Relaxed structures: CaPd2Ge2

In CaPd2Ge2, every Ca atom was replaced by Sr or La. Each began in the structure of CaPd2Ge2, and the atoms and the lattice relaxed within its symmetry.

LaPd2Ge2 (I4/mmm), relaxed in PBEsol (VASP):
{"group": "I4/mmm", "cell": {"a": 4.335, "c": 10.083}, "sites": [["Ge", "4e", 0, 0, 0.3762], ["La", "2a", 0, 0, 0], ["Pd", "4d", 0, 0.5, 0.25]]}

LaPd2Ge2 (I4/mmm), held on the lattice of CaPd2Ge2, relaxed in PBEsol (VASP):
{"group": "I4/mmm", "cell": {"a": 4.277, "c": 10.073}, "sites": [["Ge", "4e", 0, 0, 0.3777], ["La", "2a", 0, 0, 0], ["Pd", "4d", 0, 0.5, 0.25]]}
